Relaxed structures: CoSnH3

A uniaxial stress strained CoSnH3 along [001]. Positive strain is tensile. Indices refer to the conventional cell of the ordered crystal (Cmcm). The atoms and the rest of the lattice relaxed, so that the only stress is the imposed one.

CoSnH3 (Cmcm), -1.5% uniaxial strain along [001], relaxed in PBE+D3(BJ) (VASP):
{"group": "Cmcm", "cell": {"a": 3.253, "b": 13.181, "c": 4.614}, "sites": [["Co", "4c", 0, 0.0684, 0.25], ["H", "4c", 0, 0.4234, 0.75], ["H", "8f", 0, 0.1839, 0.1499], ["Sn", "4c", 0, 0.3993, 0.25]]}

CoSnH3 (Cmcm), +1.5% uniaxial strain along [001], relaxed in PBE+D3(BJ) (VASP):
{"group": "Cmcm", "cell": {"a": 3.222, "b": 13.178, "c": 4.755}, "sites": [["Co", "4c", 0, 0.0678, 0.25], ["H", "4c", 0, 0.4205, 0.75], ["H", "8f", 0, 0.1835, 0.1534], ["Sn", "4c", 0, 0.4002, 0.25]]}

CoSnH3 (Cmcm), +3% uniaxial strain along [001], relaxed in PBE+D3(BJ) (VASP):
{"group": "Cmcm", "cell": {"a": 3.208, "b": 13.165, "c": 4.825}, "sites": [["Co", "4c", 0, 0.0676, 0.25], ["H", "4c", 0, 0.4191, 0.75], ["H", "8f", 0, 0.1834, 0.155], ["Sn", "4c", 0, 0.4005, 0.25]]}

CoSnH3 (Cmcm), +3% uniaxial strain along [001], other dimensions held, relaxed in PBE+D3(BJ) (VASP):
{"group": "Cmcm", "cell": {"a": 3.237, "b": 13.177, "c": 4.825}, "sites": [["Co", "4c", 0, 0.0671, 0.25], ["H", "4c", 0, 0.421, 0.75], ["H", "8f", 0, 0.1828, 0.1549], ["Sn", "4c", 0, 0.4007, 0.25]]}
